Relaxed structures: Mo2S3Se

Biaxial strain was applied to Mo2S3Se in the (0001) plane. Positive strain is tensile. The atoms and the rest of the lattice relaxed, so that the only stress is the imposed one.

Mo2S3Se (R3m), -1% biaxial strain in the (0001) plane, relaxed in PBE+D3(BJ) (VASP):
{"group": "R3m", "cell": {"a": 3.152, "c": 36.581}, "sites": [["Mo", "3a", 0, 0, 0.0013], ["Mo", "3a", 0, 0, 0.4977], ["S", "3a", 0, 0, 0.122], ["S", "3a", 0, 0, 0.6253], ["S", "3a", 0, 0, 0.7107], ["Se", "3a", 0, 0, 0.2117]]}

Mo2S3Se (R3m), -2% biaxial strain in the (0001) plane, relaxed in PBE+D3(BJ) (VASP):
{"group": "R3m", "cell": {"a": 3.12, "c": 36.787}, "sites": [["Mo", "3a", 0, 0, 0.5024], ["Mo", "3a", 0, 0, 0.9987], ["S", "3a", 0, 0, 0.2892], ["S", "3a", 0, 0, 0.3748], ["S", "3a", 0, 0, 0.8781], ["Se", "3a", 0, 0, 0.7882]]}

Mo2S3Se (R3m), -3% biaxial strain in the (0001) plane, relaxed in PBE+D3(BJ) (VASP):
{"group": "R3m", "cell": {"a": 3.089, "c": 36.993}, "sites": [["Mo", "3a", 0, 0, 0.5024], ["Mo", "3a", 0, 0, 0.9987], ["S", "3a", 0, 0, 0.2891], ["S", "3a", 0, 0, 0.3748], ["S", "3a", 0, 0, 0.8782], ["Se", "3a", 0, 0, 0.7881]]}

Mo2S3Se (R3m), -3% biaxial strain in the (0001) plane, other dimensions held, relaxed in PBE+D3(BJ) (VASP):
{"group": "R3m", "cell": {"a": 3.089, "c": 36.379}, "sites": [["Mo", "3a", 0, 0, 0.5024], ["Mo", "3a", 0, 0, 0.9987], ["S", "3a", 0, 0, 0.2885], ["S", "3a", 0, 0, 0.3755], ["S", "3a", 0, 0, 0.8788], ["Se", "3a", 0, 0, 0.7874]]}
